Relaxed structures: Sr2PdO3

One point defect at a time was put into strained Sr2PdO3: O vacancy (next to 1 Pd); Pd vacancy. The perfect cell has 30 atoms. Its lattice was held, and the atoms relaxed.

Sr2PdO3 (Immm), under +3.6% of biaxial strain in the (001) plane, relaxed in PBE (VASP):
{"group": "Immm", "cell": {"a": 3.715, "b": 4.178, "c": 12.686}, "sites": [["O", "2d", 0, 0.5, 0], ["O", "4i", 0, 0, 0.1614], ["Pd", "2a", 0, 0, 0], ["Sr", "4i", 0, 0, 0.3533]]}

A neutral O vacancy (next to 1 Pd) in Sr2PdO3 (Immm), under +3.6% of biaxial strain in the (001) plane, 30-atom cell, relaxed in PBE (VASP):
29
Lattice="4.1776 7.4298 0 -2.0888 5.5724 -6.343 -2.0888 5.5724 6.343" pbc="T T T"
O 0 9.287 -6.247
Sr -0.058 7.359 -4.51
Sr 0.058 11.215 -4.51
O -2.089 5.572 -4.213
O -0.001 7.468 -2.057
O 0.001 11.106 -2.057
O 0.05 3.706 -2.031
O -0.05 14.868 -2.031
Sr -2.089 5.572 -1.84
Sr -1.942 9.199 -1.841
Sr 1.942 9.375 -1.841
Pd -0.006 3.688 0.031
O -2.095 7.376 -0.017
Pd 0.014 7.43 0.003
O 2.078 7.458 -0.018
O -2.078 11.116 -0.018
Pd -0.014 11.145 0.003
O 2.095 11.198 -0.017
Pd 0.006 14.886 0.031
Sr -2.089 5.572 1.76
Sr -2.177 9.303 1.853
Sr 2.177 9.272 1.853
O -0.09 3.699 2.09
O 0.014 7.354 2.075
O -0.014 11.22 2.075
O 0.09 14.876 2.09
Sr 0.165 7.512 4.499
Sr -0.165 11.063 4.499
Pd -2.089 5.572 6.093

A neutral Pd vacancy in Sr2PdO3 (Immm), under +3.6% of biaxial strain in the (001) plane, 30-atom cell, spin-polarized, relaxed in PBE (VASP):
{"group": "C2/m", "cell": {"a": 11.902, "b": 12.686, "c": 8.524, "beta": 130.1}, "sites": [["O", "2c", 0, 0, 0.5], ["O", "4g", 0, 0.1767, 0], ["O", "4i", 0.1201, 0.5, 0.9019], ["O", "4i", 0.2144, 0, 0.331], ["O", "8j", 0.0986, 0.3421, 0.3947], ["O", "8j", 0.1962, 0.1598, 0.7976], ["Pd", "4i", 0.094, 0.5, 0.3901], ["Pd", "4i", 0.1975, 0, 0.7961], ["Sr", "4g", 0, 0.3592, 0], ["Sr", "8j", 0.0892, 0.1469, 0.3774], ["Sr", "8j", 0.2233, 0.3544, 0.8136]]}
